Relaxed structures: HfGeO4

One point defect at a time was put into HfGeO4: Ge vacancy; Hf vacancy; H interstitial. The perfect cell has 24 atoms. Its lattice was held, and the atoms relaxed.

A neutral Hf vacancy in HfGeO4 (Cmmm), 24-atom cell, relaxed in LDA (VASP):
{"group": "Immm", "cell": {"a": 6.454, "b": 6.576, "c": 12.091}, "sites": [["Ge", "4j", 0, 0.5, 0.1487], ["Ge", "4j", 0, 0.5, 0.3839], ["Hf", "2c", 0, 0, 0.5], ["Hf", "4i", 0, 0, 0.2304], ["O", "4g", 0, 0.3836, 0], ["O", "4h", 0, 0.3097, 0.5], ["O", "8l", 0, 0.3092, 0.2561], ["O", "8m", 0.2112, 0, 0.3704], ["O", "8m", 0.2243, 0, 0.125]]}

A neutral H interstitial in HfGeO4 (Cmmm), 24-atom cell, relaxed in LDA (VASP):
25
Lattice="-6.4543 0 0 0 -6.5762 0 3.2272 3.2881 6.0453" pbc="T T T"
O -1.867 -3.323 1.479
O -4.614 -3.18 1.494
O -5.067 -0.084 1.493
Ge -3.187 -0.033 1.473
O -1.316 0.076 1.46
Ge -0.008 -3.287 1.596
O -3.269 1.214 2.945
O 0.077 -4.518 3.029
Hf -3.222 -3.307 3
O -3.151 -1.23 2.978
Hf 0.005 -0.019 3.007
O -0.042 -2.074 3.061
Ge -3.235 0.001 4.411
O -1.84 -3.372 4.513
Ge 0.04 -3.321 4.533
O 1.911 -3.212 4.546
O 1.36 -0.035 4.527
O -1.387 0.108 4.512
Hf -3.131 -3.063 6.026
O -0.064 -2.107 6.026
O -3.156 -1.081 6.026
Hf -0.053 -0.069 6.026
O 3.016 1.345 6.026
H 2.012 1.454 6.026
O 0.162 2.023 6.026
